Relaxed structures: WCrO6

Shear strain was applied to WCrO6 between [001] and [100]. The strain is the decrease of the right angle between them, in hundredths of a radian. Indices refer to the conventional cell of the ordered crystal (P21). Only the atoms relaxed in the strained cells.

WCrO6 (P21), +1.8% shear strain between [001] and [100], relaxed in PBEsol (VASP):
{"group": "P2_1", "cell": {"a": 3.921, "b": 7.528, "c": 7.021, "beta": 91.02}, "sites": [["Cr", "2a", 0.0821, 0.2943, 0.4903], ["O", "2a", 0.0061, 0.4871, 0.0416], ["O", "2a", 0.0164, 0.7049, 0.7356], ["O", "2a", 0.0205, 0.7865, 0.2639], ["O", "2a", 0.0224, 0.5001, 0.4491], ["O", "2a", 0.48, 0.2353, 0.9969], ["O", "2a", 0.4835, 0.2653, 0.5002], ["W", "2a", 0.0656, 0.7266, 0.0062]]}

WCrO6 (P21), +3.6% shear strain between [001] and [100], relaxed in PBEsol (VASP):
{"group": "P2_1", "cell": {"a": 3.922, "b": 7.528, "c": 7.022, "beta": 92.05}, "sites": [["Cr", "2a", 0.0813, 0.2943, 0.4904], ["O", "2a", 0.0072, 0.4868, 0.0417], ["O", "2a", 0.0164, 0.7047, 0.736], ["O", "2a", 0.0196, 0.5001, 0.4492], ["O", "2a", 0.0214, 0.7864, 0.2643], ["O", "2a", 0.48, 0.2352, 0.9952], ["O", "2a", 0.4829, 0.2659, 0.5024], ["W", "2a", 0.0658, 0.7265, 0.0074]]}

WCrO6 (P21), +5.4% shear strain between [001] and [100], relaxed in PBEsol (VASP):
{"group": "P2_1", "cell": {"a": 3.922, "b": 7.528, "c": 7.023, "beta": 93.08}, "sites": [["Cr", "2a", 0.0801, 0.2943, 0.4905], ["O", "2a", 0.0084, 0.4866, 0.0418], ["O", "2a", 0.0164, 0.7045, 0.7363], ["O", "2a", 0.0165, 0.5001, 0.4492], ["O", "2a", 0.0223, 0.7863, 0.2646], ["O", "2a", 0.4799, 0.2351, 0.9935], ["O", "2a", 0.4821, 0.2667, 0.5045], ["W", "2a", 0.066, 0.7264, 0.0086]]}
